Relaxed structures: TiNbO4

A uniaxial stress strained TiNbO4 along [100]. Positive strain is tensile. Indices refer to the conventional cell of the ordered crystal (Cmmm). On the tetragonal axes of the simpler crystal in which Ti and Nb aren't told apart, [100] is of the type <110>. The atoms and the rest of the lattice relaxed, so that the only stress is the imposed one.

TiNbO4 (Cmmm), -0.75% uniaxial strain along [100], relaxed in PBEsol:
{"group": "Cmmm", "cell": {"a": 6.571, "b": 6.753, "c": 2.963}, "sites": [["Nb", "2a", 0, 0, 0], ["O", "4g", 0.1959, 0.5, 0], ["O", "4j", 0, 0.2059, 0.5], ["Ti", "2c", 0, 0.5, 0.5]]}

TiNbO4 (Cmmm), -1.5% uniaxial strain along [100], relaxed in PBEsol:
{"group": "Cmmm", "cell": {"a": 6.521, "b": 6.746, "c": 2.973}, "sites": [["Nb", "2a", 0, 0, 0], ["O", "4g", 0.1952, 0.5, 0], ["O", "4j", 0, 0.2056, 0.5], ["Ti", "2c", 0, 0.5, 0.5]]}

TiNbO4 (Cmmm), -2.25% uniaxial strain along [100], relaxed in PBEsol:
{"group": "Cmmm", "cell": {"a": 6.471, "b": 6.74, "c": 2.985}, "sites": [["Nb", "2a", 0, 0, 0], ["O", "4g", 0.1946, 0.5, 0], ["O", "4j", 0, 0.2052, 0.5], ["Ti", "2c", 0, 0.5, 0.5]]}

TiNbO4 (Cmmm), -2.25% uniaxial strain along [100], other dimensions held, relaxed in PBEsol:
{"group": "Cmmm", "cell": {"a": 6.471, "b": 6.759, "c": 2.953}, "sites": [["Nb", "2a", 0, 0, 0], ["O", "4g", 0.1952, 0.5, 0], ["O", "4j", 0, 0.2069, 0.5], ["Ti", "2c", 0, 0.5, 0.5]]}
